Relaxed structures: W2Mo2Co

In W2Mo2Co, a fraction x of the Co atoms was replaced by Ni. Every composition used one cell of 10 atoms with 2 of these sites, and the atoms and the lattice relaxed.

W2Mo2Co (P1), spin-polarized, relaxed in r2SCAN (VASP):
10
Lattice="0.001 -1.5676 -4.9016 -4.9017 1.5677 0.001 -0.0013 6.2667 0.0012" pbc="T T T"
W -1.954 -0.001 -3.893
W -1.955 3.132 -3.892
Co -3.918 1.567 -2.954
Co -3.919 4.7 -2.954
Mo -0.993 1.567 -1.978
Mo -0.994 4.701 -1.978
Mo -2.963 3.134 -0.966
Mo -2.964 6.267 -0.966
W -4.876 1.568 -0.007
W -4.876 4.701 -0.006

W2Mo2Co (P1), spin-polarized, relaxed in PBEsol (VASP):
10
Lattice="0.0011 -1.5638 -4.8395 -4.8401 1.5646 0.0009 0.0003 6.2593 -0.0013" pbc="T T T"
W -1.931 0.001 -3.837
W -1.931 3.13 -3.838
Co -3.864 1.565 -2.935
Co -3.864 4.695 -2.936
Mo -0.978 1.565 -1.947
Mo -0.978 4.695 -1.948
Mo -2.927 3.13 -0.955
Mo -2.927 6.259 -0.955
W -4.817 1.564 -0.004
W -4.817 4.694 -0.004

W4Mo4CoNi (P1), spin-polarized, relaxed in PBEsol (VASP):
10
Lattice="-0.0003 -1.5737 -4.8207 -4.8224 1.5759 -0.001 0.0018 6.3093 -0.0047" pbc="T T T"
W -4.801 3.171 -4.815
W -1.908 -0.006 -3.825
W -1.939 3.163 -3.815
Ni -3.843 1.533 -2.962
Co -3.855 4.767 -2.92
Mo -0.962 1.585 -1.938
Mo -0.981 4.734 -1.938
Mo -2.917 6.312 -0.955
Mo -2.921 3.157 -0.948
W -4.8 7.872 -0.02

W2Mo2Ni (P1), relaxed in PBEsol (VASP):
10
Lattice="0.0015 -1.588 -4.8034 -4.8038 1.5902 0.0008 0.0007 6.3628 -0.0035" pbc="T T T"
W -1.909 0 -3.801
W -1.909 3.182 -3.803
Ni -3.829 1.591 -2.935
Ni -3.829 4.773 -2.937
Mo -0.971 1.594 -1.928
Mo -0.97 4.775 -1.929
Mo -2.913 3.182 -0.941
Mo -2.912 6.363 -0.942
W -4.786 1.59 -0.004
W -4.785 4.772 -0.005
